Relaxed structures: In2AlSb3

The Al and In atoms of In2AlSb3 were arranged in different patterns on the sites that they share. All patterns used one cell of 12 atoms with 6 of these sites, and the atoms and the lattice relaxed.

In2AlSb3 (C222), relaxed in PBEsol (VASP):
{"group": "C222", "cell": {"a": 6.4, "b": 19.177, "c": 6.399}, "sites": [["Al", "4g", 0, 0.1675, 0], ["In", "2b", 0, 0.5, 0], ["In", "2d", 0, 0, 0.5], ["In", "4h", 0, 0.3309, 0.5], ["Sb", "4k", 0.25, 0.25, 0.2305], ["Sb", "8l", 0.2414, 0.0869, 0.7564]]}

In2AlSb3 (C2221), relaxed in PBEsol (VASP):
{"group": "C222_1", "cell": {"a": 6.401, "b": 19.165, "c": 6.399}, "sites": [["Al", "4b", 0, 0.4191, 0.25], ["In", "4b", 0, 0.0827, 0.25], ["In", "4b", 0, 0.2523, 0.75], ["Sb", "4a", 0.2334, 0.5, 0.5], ["Sb", "8c", 0.2424, 0.3368, 0.0144]]}
